Relaxed structures: AlGa3O6

Biaxial strain was applied to AlGa3O6 in the (0001) plane. Positive strain is tensile. The atoms and the rest of the lattice relaxed, so that the only stress is the imposed one.

AlGa3O6 (R3), -2% biaxial strain in the (0001) plane, relaxed in PBE:
{"group": "R3", "cell": {"a": 4.896, "c": 13.672}, "sites": [["Al", "3a", 0, 0, 0.6507], ["Ga", "3a", 0, 0, 0.1456], ["Ga", "3a", 0, 0, 0.3537], ["Ga", "3a", 0, 0, 0.858], ["O", "9b", 0.0044, 0.301, 0.7471], ["O", "9b", 0.0151, 0.6513, 0.9169]]}
